Relaxed structures: GaAlN2

The Al and Ga atoms of GaAlN2 were arranged in different patterns on the sites that they share. All patterns used one cell of 16 atoms with 8 of these sites, and the atoms and the lattice relaxed.

GaAlN2 (Ima2), relaxed in PBEsol (VASP):
{"group": "Ima2", "cell": {"a": 6.273, "b": 6.272, "c": 8.881}, "sites": [["Al", "4a", 0, 0, 0.4977], ["Al", "4b", 0.25, 0.7492, 0.2475], ["Ga", "4a", 0, 0, 0.9973], ["Ga", "4b", 0.25, 0.2498, 0.7475], ["N", "4b", 0.25, 0.5051, 0.12], ["N", "4b", 0.25, 0.5052, 0.6249], ["N", "8c", 0.0051, 0.7451, 0.8725]]}

GaAlN2 (F-43m), relaxed in PBEsol (VASP):
{"group": "F-43m", "cell": {"a": 8.875}, "sites": [["Al", "16e", 0.1252, 0.1252, 0.8748], ["Ga", "16e", 0.1247, 0.1247, 0.3753], ["N", "4c", 0.25, 0.25, 0.25], ["N", "4d", 0.25, 0.25, 0.75], ["N", "24f", 0, 0, 0.2451]]}
